Computed properties of TaAlB4 (P6/mmm)

This crystal was modelled from MoAlB4 (P6/mmm) by replacing Mo by Ta.

We optimised the atoms and lattice with plane-wave PBEsol in our DFT code, keeping the symmetry. For comparison we relaxed it with the machine-learned potential MACE-MPA-0 and MS-PBEl (VASP).

Computing times, on virtual CPUs of a shared Intel Xeon server
Method | k-points | One run
PBEsol (our DFT code) | 14×14×6 | 53 s on 1 CPU
MS-PBEl (VASP) | 14×14×6 | not given
r2SCAN (GPAW) | 14×14×6 | not given
HSE06 (our DFT code) | 11×11×5 | 72 s on 2 CPUs
HSE12s (our DFT code) | 11×11×5 | 78 s on 2 CPUs
RPA@r2SCAN (VASP) | n/a | not given
MACE-MPA-0 | n/a | under 1 s on 1 CPU
One run is the wall time to compute the 6-atom cell from scratch, at fixed geometry with those k-points, plus any analysis of its bands, orbitals and charges, which differs between methods. The RPA's time for a cell covers about twenty starts of its program, on the primitive cell and several k-meshes, which count as one run.

MS-PBEl is a meta-GGA “made simple”, meant for molecules on metals. The density of states is a broadened average over interpolated bands, and can be 20% or more from the value at the Fermi level itself.

The crystal is hexagonal (P6/mmm). Its primitive cell in extended XYZ format, in Å:
6
Lattice="2.5901 1.4954 0 -2.5901 1.4954 0 0 0 6.7959" pbc="T T T"
B -0.863 1.495 1.756
B 0.863 1.495 5.04
B 0.863 1.495 1.756
B -0.863 1.495 5.04
Al 0 0 3.398
Ta 0 0 0

Property | PBEsol | MACE-MPA-0 | MS-PBEl
Formation energy (eV/atom) | −0.403 | −0.356 | −0.351
Volume per atom (Å³) | 8.77 | 8.77 | 8.93
Bulk modulus (GPa) | 230 | 263 | n/a
Density of states at E_F (states/eV per atom) | 0.13 | n/a | 0.13
Shear modulus (GPa) | 183 | 118 | n/a
Debye temperature from elasticity (K) | 764 | 623 | n/a
Highest phonon at Γ (cm⁻¹) | 970 | 816 | n/a

It has no band gap in PBEsol, and the states at the Fermi level are mainly Ta d and B p. It has none in HSE06 or HSE12s either.

At 0 K, PBEsol finds no imaginary vibration at the zone centre. The RPA's numerical error is about 5 meV per atom in a crystal with a clear gap and 15 in one without, or at times three times that, so it doesn't resolve smaller differences. In RPA@r2SCAN (VASP), at the PBEsol geometry and so with some strain energy, this crystal's formation energy from the elements is −0.376 eV/atom.